Relaxed structures: MgAl2O4

In MgAl2O4, a fraction x of the Al atoms was replaced by Ga. Every composition used one cell of 14 atoms with 4 of these sites, and the atoms and the lattice relaxed.

Mg2Al3GaO8 (Cm), relaxed in r2SCAN:
{"group": "Cm", "cell": {"a": 9.971, "b": 5.73, "c": 5.753, "beta": 125.08}, "sites": [["Al", "2a", 0.3806, 0, 0.1392], ["Al", "4b", 0.253, 0.2572, 0.5033], ["Ga", "2a", 0.4974, 0.5, 0.5032], ["Mg", "2a", 0.1217, 0.5, 0.865], ["Mg", "2a", 0.4987, 0.5, 0.9963], ["O", "2a", 0.2504, 0, 0.7397], ["O", "2a", 0.2514, 0, 0.2704], ["O", "2a", 0.2532, 0.5, 0.7195], ["O", "2a", 0.2549, 0.5, 0.2782], ["O", "4b", 0.0129, 0.2452, 0.269], ["O", "4b", 0.4799, 0.2652, 0.722]]}

Mg2Al3GaO8 (Cm), relaxed in PBEsol:
{"group": "Cm", "cell": {"a": 9.999, "b": 5.744, "c": 5.766, "beta": 125.06}, "sites": [["Al", "2a", 0.3807, 0, 0.1399], ["Al", "4b", 0.2529, 0.2571, 0.5033], ["Ga", "2a", 0.4972, 0.5, 0.5032], ["Mg", "2a", 0.1217, 0.5, 0.8647], ["Mg", "2a", 0.4986, 0.5, 0.9961], ["O", "2a", 0.2507, 0, 0.7398], ["O", "2a", 0.2512, 0, 0.2704], ["O", "2a", 0.2533, 0.5, 0.7197], ["O", "2a", 0.2547, 0.5, 0.2777], ["O", "4b", 0.0132, 0.245, 0.269], ["O", "4b", 0.4799, 0.265, 0.7219]]}

MgAlGaO4 (Cm), relaxed in r2SCAN:
{"group": "Cm", "cell": {"a": 10.036, "b": 5.762, "c": 5.791, "beta": 125.06}, "sites": [["Al", "4b", 0.2533, 0.2574, 0.5037], ["Ga", "2a", 0.3806, 0, 0.1398], ["Ga", "2a", 0.4972, 0.5, 0.5038], ["Mg", "2a", 0.1216, 0.5, 0.8649], ["Mg", "2a", 0.4981, 0.5, 0.9945], ["O", "2a", 0.2475, 0, 0.7307], ["O", "2a", 0.2481, 0, 0.274], ["O", "2a", 0.253, 0.5, 0.7188], ["O", "2a", 0.2551, 0.5, 0.2787], ["O", "4b", 0.0165, 0.2385, 0.2726], ["O", "4b", 0.4796, 0.2652, 0.7211]]}

MgAlGaO4 (Cm), relaxed in PBEsol:
{"group": "Cm", "cell": {"a": 10.062, "b": 5.776, "c": 5.803, "beta": 125.04}, "sites": [["Al", "4b", 0.2533, 0.2575, 0.5038], ["Ga", "2a", 0.3808, 0, 0.1406], ["Ga", "2a", 0.4971, 0.5, 0.5038], ["Mg", "2a", 0.1217, 0.5, 0.8646], ["Mg", "2a", 0.498, 0.5, 0.9942], ["O", "2a", 0.2477, 0, 0.7308], ["O", "2a", 0.2478, 0, 0.2739], ["O", "2a", 0.2531, 0.5, 0.7189], ["O", "2a", 0.2549, 0.5, 0.2783], ["O", "4b", 0.0166, 0.2384, 0.2725], ["O", "4b", 0.4796, 0.265, 0.7211]]}

Mg2AlGa3O8 (Cm), relaxed in r2SCAN:
{"group": "Cm", "cell": {"a": 10.084, "b": 5.838, "c": 5.838, "beta": 125.32}, "sites": [["Al", "2a", 0.0034, 0, 0.496], ["Ga", "2a", 0.1206, 0.5, 0.8602], ["Ga", "4b", 0.2464, 0.2443, 0.4963], ["Mg", "2a", 0.0017, 0, 0.0053], ["Mg", "2a", 0.3785, 0, 0.1356], ["O", "2a", 0.2365, 0, 0.7235], ["O", "2a", 0.2456, 0, 0.2742], ["O", "2a", 0.2536, 0.5, 0.732], ["O", "2a", 0.2598, 0.5, 0.2669], ["O", "4b", 0.0115, 0.2268, 0.2773], ["O", "4b", 0.4922, 0.2676, 0.7295]]}

Mg2AlGa3O8 (Cm), relaxed in PBEsol:
{"group": "Cm", "cell": {"a": 10.111, "b": 5.853, "c": 5.853, "beta": 125.35}, "sites": [["Al", "2a", 0.4966, 0.5, 0.5041], ["Ga", "2a", 0.3797, 0, 0.1407], ["Ga", "4b", 0.2538, 0.2559, 0.5038], ["Mg", "2a", 0.1213, 0.5, 0.8639], ["Mg", "2a", 0.4983, 0.5, 0.9945], ["O", "2a", 0.2401, 0, 0.7333], ["O", "2a", 0.2461, 0, 0.2678], ["O", "2a", 0.2543, 0.5, 0.7257], ["O", "2a", 0.2634, 0.5, 0.2761], ["O", "4b", 0.0077, 0.232, 0.2703], ["O", "4b", 0.4887, 0.2733, 0.7229]]}
